Cubic Na7LiTe4 from first principles

Na7LiTe4 was built from Li2Te (Fm-3m) by replacing 87.5% of the Li by Na in an ordered pattern.

Method
The geometry is from PBEsol (VASP, 520 eV cutoff) under symmetry constraints. Single-point runs followed with the hybrid HSE06 (VASP).

Computing times, on virtual CPUs of a shared Intel Xeon server
Method | k-points | One run
PBEsol (VASP) | 4×4×4 | 86 s on 1 CPU
r2SCAN (VASP) | 4×4×4 | 1.9 min on 2 CPUs
DSH (VASP) | 2×2×2 | 9 min on 1 CPU
HSE06 (VASP) | 2×2×2 | 2.8 min on 2 CPUs
One run is the wall time to compute the 12-atom cell from scratch, at fixed geometry with those k-points, plus any analysis of its bands, orbitals and charges, which differs between methods. One run of DSH (VASP) leaves out the run for its permittivity.

Spin-orbit coupling is left out of the properties listed below, though the crystal holds Te. For the thermal conductivity, force constants were fitted to randomly displaced supercells, with k-meshes of their own, for the phonons' Boltzmann equation with three-phonon, four-phonon and isotope scattering. The crystal is perfect, ordered and at its 0 K volume, and conduction and scattering by electrons are left out. With PBEsol, half of about 90 measured crystals came within a fifth and nine in ten within a factor of 1.7, not counting the softest and most anharmonic, for which no value is given. Heat that tunnels between modes is added, by Wigner's formula. Where vibrations are sensitive to thermal motion, as here, PBEsol has typically come out a sixth too low. A random alloy can conduct several times less than an ordered one, and tens of times less if its masses differ widely.

Structure
data_Na7LiTe4
_symmetry_space_group_name_H-M 'P-43m'
_symmetry_Int_Tables_number 215
_cell_length_a 7.169
_cell_length_b 7.169
_cell_length_c 7.169
_cell_angle_alpha 90
_cell_angle_beta 90
_cell_angle_gamma 90
loop_
_atom_site_label
_atom_site_fract_x
_atom_site_fract_y
_atom_site_fract_z
Na1 0 0 0.5
Na2 0.5 0.5 0.5
Na3 0 0.5 0.5
Li1 0 0 0
Te1 0.2427 0.2427 0.7573

Stability
At 0 K, PBEsol finds no imaginary vibration at the zone centre. Its PBEsol energy of mixing from Li2Te and Na2Te in the Fm-3m structure is +16 meV/atom.

Properties
Property | Method and value
Band gap (eV) | PBEsol gives 2.09, HSE06 gives 2.99
Formation energy (eV/atom) | PBEsol gives −0.899
Volume per atom (Å³) | PBEsol gives 30.70
Mean lattice thermal conductivity at 300 K (W/(m K)) | PBEsol gives 1.87

In PBEsol the gap is direct in this ordered cell; the valence edge is mainly Te p; the conduction edge is mainly Te s and Na s. In GPAW, PBEsol gives a mean lattice thermal conductivity at 300 K of 2.03 W/(m K). r2SCAN in the program VASP disagrees on the formation energy, giving −1.128 eV/atom.